Relaxed structures: AgAlSe2

In AgAlSe2, one Al atom in 8 was replaced by Zn, Sn or Hg. All runs used one cell of 32 atoms, in which the atoms and the lattice relaxed.

Zn substituting for Al in AgAlSe2 (I-42d), 1 in 8, relaxed in PBE (VASP):
{"group": "I-4", "cell": {"a": 8.525, "c": 22.256}, "sites": [["Ag", "4e", 0, 0, 0.2537], ["Ag", "4f", 0, 0.5, 0.0039], ["Ag", "8g", 0.2468, 0.2517, 0.1251], ["Al", "2a", 0, 0, 0], ["Al", "2c", 0, 0.5, 0.25], ["Al", "2d", 0, 0.5, 0.75], ["Al", "8g", 0.2468, 0.7483, 0.1244], ["Se", "8g", 0.0165, 0.2335, 0.9377], ["Se", "8g", 0.0167, 0.2358, 0.4359], ["Se", "8g", 0.0173, 0.7362, 0.1893], ["Se", "8g", 0.018, 0.7305, 0.6862], ["Zn", "2b", 0, 0, 0.5]]}

Sn substituting for Al in AgAlSe2 (I-42d), 1 in 8, spin-polarized, relaxed in PBE (VASP):
{"group": "I-4", "cell": {"a": 8.56, "c": 22.649}, "sites": [["Ag", "4e", 0, 0, 0.2433], ["Ag", "4f", 0, 0.5, 0.0032], ["Ag", "8g", 0.2446, 0.2503, 0.3729], ["Al", "2b", 0, 0, 0.5], ["Al", "2c", 0, 0.5, 0.25], ["Al", "2d", 0, 0.5, 0.75], ["Al", "8g", 0.2389, 0.2458, 0.6283], ["Se", "8g", 0.0121, 0.2613, 0.692], ["Se", "8g", 0.0176, 0.7421, 0.9299], ["Se", "8g", 0.0191, 0.7699, 0.4369], ["Se", "8g", 0.0221, 0.2722, 0.1863], ["Sn", "2a", 0, 0, 0]]}

Hg substituting for Al in AgAlSe2 (I-42d), 1 in 8, spin-polarized, relaxed in PBE (VASP):
{"group": "I-4", "cell": {"a": 8.51, "c": 22.726}, "sites": [["Ag", "4e", 0, 0, 0.2432], ["Ag", "4f", 0, 0.5, 0.5025], ["Ag", "8g", 0.2409, 0.2464, 0.3722], ["Al", "2b", 0, 0, 0.5], ["Al", "2c", 0, 0.5, 0.25], ["Al", "2d", 0, 0.5, 0.75], ["Al", "8g", 0.2419, 0.2494, 0.6268], ["Hg", "2a", 0, 0, 0], ["Se", "8g", 0.0125, 0.749, 0.9294], ["Se", "8g", 0.0155, 0.2607, 0.6919], ["Se", "8g", 0.0197, 0.2719, 0.1861], ["Se", "8g", 0.0202, 0.7668, 0.438]]}
